Relaxed structures: ZrPtNi4

In ZrPtNi4, a fraction x of the Ni atoms was replaced by Pd. Every composition used one cell of 6 atoms with 4 of these sites, and the atoms and the lattice relaxed.

ZrPtNi4 (F-43m), relaxed in PBEsol (our DFT code):
{"group": "F-43m", "cell": {"a": 6.695}, "sites": [["Ni", "16e", 0.1241, 0.1241, 0.6241], ["Pt", "4c", 0.25, 0.25, 0.25], ["Zr", "4a", 0, 0, 0]]}

ZrPtNi4 (F-43m), relaxed in LDA (VASP):
{"group": "F-43m", "cell": {"a": 6.64}, "sites": [["Ni", "16e", 0.1241, 0.1241, 0.6241], ["Pt", "4c", 0.25, 0.25, 0.25], ["Zr", "4a", 0, 0, 0]]}

ZrPtNi4 (F-43m), relaxed in TM (VASP):
{"group": "F-43m", "cell": {"a": 6.704}, "sites": [["Ni", "16e", 0.1241, 0.1241, 0.6241], ["Pt", "4c", 0.25, 0.25, 0.25], ["Zr", "4a", 0, 0, 0]]}

ZrPtNi4 (F-43m), relaxed in HISS (our DFT code):
{"group": "F-43m", "cell": {"a": 6.694}, "sites": [["Ni", "16e", 0.1241, 0.1241, 0.6241], ["Pt", "4c", 0.25, 0.25, 0.25], ["Zr", "4a", 0, 0, 0]]}

ZrPtNi4 (F-43m), relaxed in HSE06 (our DFT code):
{"group": "F-43m", "cell": {"a": 6.717}, "sites": [["Ni", "16e", 0.1241, 0.1241, 0.6241], ["Pt", "4c", 0.25, 0.25, 0.25], ["Zr", "4a", 0, 0, 0]]}

ZrPtNi3Pd (R3m), relaxed in PBEsol (our DFT code):
{"group": "R3m", "cell": {"a": 4.791, "c": 12.098}, "sites": [["Ni", "9b", 0.0021, 0.501, 0.1259], ["Pd", "3a", 0, 0, 0.6251], ["Pt", "3a", 0, 0, 0.2458], ["Zr", "3a", 0, 0, 0.0015]]}

ZrPtNi3Pd (R3m), relaxed in LDA (VASP):
{"group": "R3m", "cell": {"a": 4.754, "c": 12.002}, "sites": [["Ni", "9b", 0.0021, 0.501, 0.1258], ["Pd", "3a", 0, 0, 0.625], ["Pt", "3a", 0, 0, 0.2458], ["Zr", "3a", 0, 0, 0.0016]]}

ZrPtNi2Pd2 (Imm2), relaxed in PBEsol (our DFT code):
{"group": "Imm2", "cell": {"a": 4.826, "b": 5.111, "c": 6.902}, "sites": [["Ni", "4c", 0.2495, 0, 0.3768], ["Pd", "4d", 0, 0.2494, 0.6245], ["Pt", "2b", 0, 0.5, 0.2463], ["Zr", "2a", 0, 0, 0.001]]}

ZrPtNi2Pd2 (Imm2), relaxed in LDA (VASP):
{"group": "Imm2", "cell": {"a": 4.79, "b": 5.075, "c": 6.846}, "sites": [["Ni", "4c", 0.2495, 0, 0.3768], ["Pd", "4d", 0, 0.2493, 0.6244], ["Pt", "2b", 0, 0.5, 0.2464], ["Zr", "2a", 0, 0, 0.0013]]}

ZrPtNi2Pd2 (Imm2), relaxed in TM (VASP):
{"group": "Imm2", "cell": {"a": 4.84, "b": 5.121, "c": 6.918}, "sites": [["Ni", "4c", 0.2498, 0, 0.3772], ["Pd", "4d", 0, 0.2494, 0.6244], ["Pt", "2b", 0, 0.5, 0.2459], ["Zr", "2a", 0, 0, 0.0009]]}

ZrPtNi2Pd2 (Imm2), relaxed in HISS (our DFT code):
{"group": "Imm2", "cell": {"a": 4.825, "b": 5.132, "c": 6.916}, "sites": [["Ni", "4c", 0.249, 0, 0.3763], ["Pd", "4d", 0, 0.2492, 0.6245], ["Pt", "2b", 0, 0.5, 0.2473], ["Zr", "2a", 0, 0, 0.0012]]}

ZrPtNi2Pd2 (Imm2), relaxed in HSE06 (our DFT code):
{"group": "Imm2", "cell": {"a": 4.837, "b": 5.142, "c": 6.932}, "sites": [["Ni", "4c", 0.2491, 0, 0.3764], ["Pd", "4d", 0, 0.2493, 0.6246], ["Pt", "2b", 0, 0.5, 0.2472], ["Zr", "2a", 0, 0, 0.0009]]}

ZrPtNiPd3 (R3m), unstable to distortion according to a learned potential, relaxed in PBEsol (our DFT code):
{"group": "R3m", "cell": {"a": 5.132, "c": 11.849}, "sites": [["Ni", "3a", 0, 0, 0.6245], ["Pd", "9b", 0.0013, 0.5006, 0.1251], ["Pt", "3a", 0, 0, 0.2484], ["Zr", "3a", 0, 0, 0.0018]]}

ZrPtNiPd3 (R3m), unstable to distortion according to a learned potential, relaxed in LDA (VASP):
{"group": "R3m", "cell": {"a": 5.094, "c": 11.76}, "sites": [["Ni", "3a", 0, 0, 0.3755], ["Pd", "9b", 0.1673, 0.3347, 0.2082], ["Pt", "3a", 0, 0, 0.7515], ["Zr", "3a", 0, 0, 0.9984]]}

ZrPtPd4 (F-43m), unstable to distortion according to a learned potential, relaxed in PBEsol (our DFT code):
{"group": "F-43m", "cell": {"a": 7.244}, "sites": [["Pd", "16e", 0.1246, 0.1246, 0.6246], ["Pt", "4c", 0.25, 0.25, 0.25], ["Zr", "4a", 0, 0, 0]]}

ZrPtPd4 (F-43m), unstable to distortion according to a learned potential, relaxed in LDA (VASP):
{"group": "F-43m", "cell": {"a": 7.192}, "sites": [["Pd", "16e", 0.1246, 0.1246, 0.6246], ["Pt", "4c", 0.25, 0.25, 0.25], ["Zr", "4a", 0, 0, 0]]}

ZrPtPd4 (F-43m), unstable to distortion according to a learned potential, relaxed in TM (VASP):
{"group": "F-43m", "cell": {"a": 7.265}, "sites": [["Pd", "16e", 0.1246, 0.1246, 0.6246], ["Pt", "4c", 0.25, 0.25, 0.25], ["Zr", "4a", 0, 0, 0]]}

ZrPtPd4 (F-43m), unstable to distortion according to a learned potential, relaxed in HSE06 (our DFT code):
{"group": "F-43m", "cell": {"a": 7.28}, "sites": [["Pd", "16e", 0.1246, 0.1246, 0.6246], ["Pt", "4c", 0.25, 0.25, 0.25], ["Zr", "4a", 0, 0, 0]]}
